Relaxed structures: ZrAg5

In ZrAg5, one Ag atom in 30 (next to 12 Ag) was replaced by Li, Cu or Au. All runs used one cell of 36 atoms, in which the atoms and the lattice relaxed.

ZrAg5 (C2/m), relaxed in PBEsol:
{"group": "C2/m", "cell": {"a": 9.669, "b": 2.907, "c": 8.225, "beta": 115.34}, "sites": [["Ag", "2c", 0, 0, 0.5], ["Ag", "4i", 0.1661, 0.5, 0.3392], ["Ag", "4i", 0.1696, 0.5, 0.8275], ["Zr", "2a", 0, 0, 0]]}

ZrAg5 (C2/m), relaxed in HSE06:
{"group": "C2/m", "cell": {"a": 9.833, "b": 2.939, "c": 8.441, "beta": 115.55}, "sites": [["Ag", "2c", 0, 0, 0.5], ["Ag", "4i", 0.1658, 0.5, 0.3383], ["Ag", "4i", 0.1695, 0.5, 0.8281], ["Zr", "2a", 0, 0, 0]]}

Li substituting for Ag (next to 12 Ag) in ZrAg5 (C2/m), 1 in 30, relaxed in r2SCAN:
{"group": "C2/m", "cell": {"a": 15.287, "b": 8.796, "c": 9.774, "beta": 100.1}, "sites": [["Ag", "2d", 0, 0.5, 0.5], ["Ag", "4g", 0, 0.3315, 0], ["Ag", "4h", 0, 0.1665, 0.5], ["Ag", "4i", 0.08, 0, 0.7466], ["Ag", "4i", 0.0803, 0.5, 0.2463], ["Ag", "4i", 0.1633, 0.5, 0.9933], ["Ag", "4i", 0.1635, 0, 0.4933], ["Ag", "8j", 0.0798, 0.1657, 0.245], ["Ag", "8j", 0.0801, 0.3329, 0.7463], ["Ag", "8j", 0.1624, 0.1658, 0.9937], ["Ag", "8j", 0.1638, 0.3333, 0.4942], ["Li", "2a", 0, 0, 0], ["Zr", "4i", 0.2494, 0, 0.2491], ["Zr", "8j", 0.25, 0.1667, 0.7509]]}

Li substituting for Ag (next to 12 Ag) in ZrAg5 (C2/m), 1 in 30, relaxed in PBEsol:
{"group": "C2/m", "cell": {"a": 15.067, "b": 8.721, "c": 9.663, "beta": 100.26}, "sites": [["Ag", "2a", 0, 0, 0], ["Ag", "4g", 0, 0.3335, 0], ["Ag", "4h", 0, 0.1681, 0.5], ["Ag", "4i", 0.0801, 0.5, 0.2467], ["Ag", "4i", 0.0804, 0, 0.7464], ["Ag", "4i", 0.1635, 0, 0.4934], ["Ag", "4i", 0.1637, 0.5, 0.9933], ["Ag", "8j", 0.0799, 0.3343, 0.7452], ["Ag", "8j", 0.0802, 0.1672, 0.2465], ["Ag", "8j", 0.1626, 0.3343, 0.4939], ["Ag", "8j", 0.1639, 0.1667, 0.9943], ["Li", "2d", 0, 0.5, 0.5], ["Zr", "4i", 0.2495, 0.5, 0.7493], ["Zr", "8j", 0.2499, 0.3335, 0.2509]]}

Li substituting for Ag (next to 12 Ag) in ZrAg5 (C2/m), 1 in 30, relaxed in HSE06:
{"group": "C2/m", "cell": {"a": 15.407, "b": 8.821, "c": 9.825, "beta": 99.72}, "sites": [["Ag", "2d", 0, 0.5, 0.5], ["Ag", "4g", 0, 0.3315, 0], ["Ag", "4h", 0, 0.1664, 0.5], ["Ag", "4i", 0.0805, 0, 0.747], ["Ag", "4i", 0.0809, 0.5, 0.2466], ["Ag", "4i", 0.1638, 0.5, 0.9939], ["Ag", "4i", 0.164, 0, 0.4938], ["Ag", "8j", 0.0804, 0.1658, 0.2456], ["Ag", "8j", 0.0806, 0.3328, 0.7466], ["Ag", "8j", 0.163, 0.1659, 0.9943], ["Ag", "8j", 0.1643, 0.3334, 0.4948], ["Li", "2a", 0, 0, 0], ["Zr", "4i", 0.2496, 0, 0.2493], ["Zr", "8j", 0.2499, 0.1666, 0.7509]]}

Cu substituting for Ag (next to 12 Ag) in ZrAg5 (C2/m), 1 in 30, relaxed in r2SCAN:
{"group": "C2/m", "cell": {"a": 15.283, "b": 8.775, "c": 9.753, "beta": 100.01}, "sites": [["Ag", "2d", 0, 0.5, 0.5], ["Ag", "4g", 0, 0.3302, 0], ["Ag", "4h", 0, 0.166, 0.5], ["Ag", "4i", 0.0794, 0, 0.7497], ["Ag", "4i", 0.0806, 0.5, 0.2449], ["Ag", "4i", 0.1631, 0, 0.4943], ["Ag", "4i", 0.1638, 0.5, 0.993], ["Ag", "8j", 0.0791, 0.164, 0.2416], ["Ag", "8j", 0.08, 0.3335, 0.7457], ["Ag", "8j", 0.1609, 0.1642, 0.9941], ["Ag", "8j", 0.1633, 0.3325, 0.4921], ["Cu", "2a", 0, 0, 0], ["Zr", "4i", 0.2499, 0.5, 0.7486], ["Zr", "8j", 0.2496, 0.167, 0.7511]]}

Cu substituting for Ag (next to 12 Ag) in ZrAg5 (C2/m), 1 in 30, relaxed in PBEsol:
{"group": "C2/m", "cell": {"a": 15.06, "b": 8.703, "c": 9.645, "beta": 100.18}, "sites": [["Ag", "2a", 0, 0, 0], ["Ag", "4g", 0, 0.334, 0], ["Ag", "4h", 0, 0.1694, 0.5], ["Ag", "4i", 0.0796, 0.5, 0.2494], ["Ag", "4i", 0.0806, 0, 0.7452], ["Ag", "4i", 0.1634, 0.5, 0.9943], ["Ag", "4i", 0.164, 0, 0.4932], ["Ag", "8j", 0.0793, 0.3359, 0.7421], ["Ag", "8j", 0.0801, 0.1666, 0.246], ["Ag", "8j", 0.1613, 0.3357, 0.4943], ["Ag", "8j", 0.1635, 0.1674, 0.9924], ["Cu", "2d", 0, 0.5, 0.5], ["Zr", "4i", 0.2498, 0, 0.2487], ["Zr", "8j", 0.2497, 0.333, 0.251]]}

Cu substituting for Ag (next to 12 Ag) in ZrAg5 (C2/m), 1 in 30, relaxed in HSE06:
{"group": "C2/m", "cell": {"a": 15.4, "b": 8.801, "c": 9.807, "beta": 99.62}, "sites": [["Ag", "2d", 0, 0.5, 0.5], ["Ag", "4g", 0, 0.3301, 0], ["Ag", "4h", 0, 0.1661, 0.5], ["Ag", "4i", 0.0799, 0, 0.7499], ["Ag", "4i", 0.081, 0.5, 0.2453], ["Ag", "4i", 0.1636, 0, 0.4948], ["Ag", "4i", 0.1643, 0.5, 0.9936], ["Ag", "8j", 0.0798, 0.1645, 0.2428], ["Ag", "8j", 0.0806, 0.3334, 0.7461], ["Ag", "8j", 0.1618, 0.1646, 0.9947], ["Ag", "8j", 0.1639, 0.3328, 0.493], ["Cu", "2a", 0, 0, 0], ["Zr", "4i", 0.25, 0.5, 0.7489], ["Zr", "8j", 0.2496, 0.1669, 0.7509]]}

Au substituting for Ag (next to 12 Ag) in ZrAg5 (C2/m), 1 in 30, relaxed in r2SCAN:
{"group": "C2/m", "cell": {"a": 15.344, "b": 8.786, "c": 9.777, "beta": 99.73}, "sites": [["Ag", "2d", 0, 0.5, 0.5], ["Ag", "4g", 0, 0.3338, 0], ["Ag", "4h", 0, 0.1666, 0.5], ["Ag", "4i", 0.0802, 0, 0.747], ["Ag", "4i", 0.0805, 0.5, 0.246], ["Ag", "4i", 0.1634, 0, 0.4944], ["Ag", "4i", 0.1638, 0.5, 0.9942], ["Ag", "8j", 0.0802, 0.3336, 0.7462], ["Ag", "8j", 0.0806, 0.1666, 0.246], ["Ag", "8j", 0.1634, 0.3332, 0.4933], ["Ag", "8j", 0.1637, 0.1665, 0.9944], ["Au", "2a", 0, 0, 0], ["Zr", "4i", 0.2492, 0.5, 0.7487], ["Zr", "8j", 0.2498, 0.1668, 0.7497]]}

Au substituting for Ag (next to 12 Ag) in ZrAg5 (C2/m), 1 in 30, relaxed in PBEsol:
{"group": "C2/m", "cell": {"a": 15.111, "b": 8.716, "c": 9.668, "beta": 99.97}, "sites": [["Ag", "2d", 0, 0.5, 0.5], ["Ag", "4g", 0, 0.3337, 0], ["Ag", "4h", 0, 0.1666, 0.5], ["Ag", "4i", 0.0803, 0, 0.7469], ["Ag", "4i", 0.0805, 0.5, 0.2463], ["Ag", "4i", 0.1637, 0, 0.4945], ["Ag", "4i", 0.1639, 0.5, 0.9943], ["Ag", "8j", 0.0803, 0.3335, 0.7464], ["Ag", "8j", 0.0806, 0.1667, 0.2462], ["Ag", "8j", 0.1636, 0.3332, 0.4936], ["Ag", "8j", 0.1639, 0.1666, 0.9943], ["Au", "2a", 0, 0, 0], ["Zr", "4i", 0.2493, 0.5, 0.749], ["Zr", "8j", 0.2499, 0.1669, 0.7498]]}

Au substituting for Ag (next to 12 Ag) in ZrAg5 (C2/m), 1 in 30, relaxed in HSE06:
{"group": "C2/m", "cell": {"a": 15.453, "b": 8.811, "c": 9.826, "beta": 99.38}, "sites": [["Ag", "2d", 0, 0.5, 0.5], ["Ag", "4g", 0, 0.3333, 0], ["Ag", "4h", 0, 0.1665, 0.5], ["Ag", "4i", 0.0806, 0, 0.7477], ["Ag", "4i", 0.081, 0.5, 0.2463], ["Ag", "4i", 0.1639, 0, 0.4951], ["Ag", "4i", 0.1643, 0.5, 0.9946], ["Ag", "8j", 0.0807, 0.3336, 0.7465], ["Ag", "8j", 0.081, 0.1664, 0.246], ["Ag", "8j", 0.1639, 0.3331, 0.4938], ["Ag", "8j", 0.164, 0.1664, 0.9949], ["Au", "2a", 0, 0, 0], ["Zr", "4i", 0.2493, 0.5, 0.7488], ["Zr", "8j", 0.2498, 0.1669, 0.7498]]}
